Relaxed structures: Ba2Ag2In

Superlattices of Ba2Ag2In and Ba2Au2In were built with (001) interfaces. Each has n planes of Ag and then n of Au, and n was varied. Indices refer to the conventional cell of the ordered crystal (Immm). Each stands free: its atoms and lattice relaxed, so the two kinds of layer share one in-plane lattice. The two pure crystals are given unstrained, in the same structure.

Ba2Ag2In (Immm), relaxed in PBEsol (VASP):
{"group": "Immm", "cell": {"a": 4.88, "b": 6.138, "c": 9.956}, "sites": [["Ag", "4g", 0, 0.2651, 0], ["Ba", "4i", 0, 0, 0.2994], ["In", "2b", 0, 0.5, 0.5]]}

Ba2AgAuIn (Pmmm), 1 + 1 superlattice, relaxed in PBEsol (VASP):
{"group": "Pmmm", "cell": {"a": 4.752, "b": 6.367, "c": 9.794}, "sites": [["Ag", "2p", 0.5, 0.2289, 0.5], ["Au", "2m", 0, 0.2735, 0], ["Ba", "2q", 0, 0, 0.2928], ["Ba", "2t", 0.5, 0.5, 0.1967], ["In", "1b", 0.5, 0, 0], ["In", "1g", 0, 0.5, 0.5]]}

Ba2AgAuIn (Pmmn), 2 + 2 superlattice, relaxed in PBEsol (VASP):
{"group": "Pmmn", "origin": 2, "cell": {"a": 4.75, "b": 6.377, "c": 19.548}, "sites": [["Ag", "4e", 0.25, 0.5215, 0.6269], ["Au", "4e", 0.25, 0.5243, 0.1232], ["Ba", "2a", 0.25, 0.25, 0.2691], ["Ba", "2a", 0.25, 0.25, 0.4756], ["Ba", "2a", 0.25, 0.25, 0.7784], ["Ba", "2a", 0.25, 0.25, 0.9766], ["In", "2b", 0.25, 0.75, 0.3738], ["In", "2b", 0.25, 0.75, 0.8764]]}

Ba2Au2In (Immm), relaxed in PBEsol (VASP):
{"group": "Immm", "cell": {"a": 4.684, "b": 6.519, "c": 9.583}, "sites": [["Au", "4g", 0, 0.2768, 0], ["Ba", "4i", 0, 0, 0.2972], ["In", "2b", 0, 0.5, 0.5]]}
